Computed properties of Sr2Ca2AsS2Cl (Imm2)

This crystal was derived from Ca4AsSe2Cl (I4/mmm) by replacing 50% of the Ca by Mg in an ordered pattern, then replacing Se by S, then replacing Mg by Sr.

Our DFT code relaxed the cell in r2SCAN, with our DFT code's soft PAW datasets, plane waves to 500 eV, Gaussian smearing of 0.02 eV. That geometry also served for the hybrid HSE06 (our DFT code). A copy was also relaxed with PBEsol (our DFT code).

Computing times, on virtual CPUs of a shared AMD EPYC server
Method | k-points | One run
r2SCAN (our DFT code) | 6×6×6 | 1.8 min on 1 CPU
PBEsol (our DFT code) | 6×6×6 | 61 s on 1 CPU
r2SCAN+D3(BJ)-ATM (our DFT code) | 6×6×6 | 63 s on 1 CPU
OFR2 (VASP) | 6×6×6 | not given
HSE06 (our DFT code) | 4×4×4 | 70 s on 2 CPUs
r2SCANh (our DFT code) | 4×4×4 | 85 s on 2 CPUs
One run is the wall time to compute the 8-atom cell from scratch, at fixed geometry with those k-points, plus any analysis of its bands, orbitals and charges, which differs between methods.

The formation energy's elemental references include the S8 molecule.

The crystal is orthorhombic (Imm2). Its primitive cell in POSCAR format:
Sr2Ca2AsS2Cl
1.0
-2.9605 3.0075 6.0062
2.9605 -3.0075 6.0062
2.9605 3.0075 -6.0062
Cl Sr Ca As S
1 2 2 1 2
Direct
0.5072 0.5072 0
0.4992 0.9992 0.5
0.242 0.242 0
0.999 0.499 0.5
0.7602 0.7602 0
0.9942 0.9942 0
0.7554 0.2554 0.5
0.2427 0.7427 0.5

Property | r2SCAN | HSE06 | PBEsol
Band gap (eV) | 1.46 | 1.90 | 0.94
Formation energy (eV/atom) | −2.192 | n/a | −1.938
Volume per atom (Å³) | 26.74 | n/a | 25.79
Mean static permittivity | 12.9 | n/a | n/a
Bulk modulus (GPa) | n/a | n/a | 47
Harmonic-mean hole mass (m_e) | 0.49 | n/a | 0.41

In r2SCAN the gap is nearly direct; the valence edge is mainly As p; the conduction edge is mainly Sr d and Ca d. Local-orbital rev-vdW-DF2 in the program CP2K has no result, as it failed a test of convergence.

At 0 K, r2SCAN finds no imaginary vibration at the zone centre.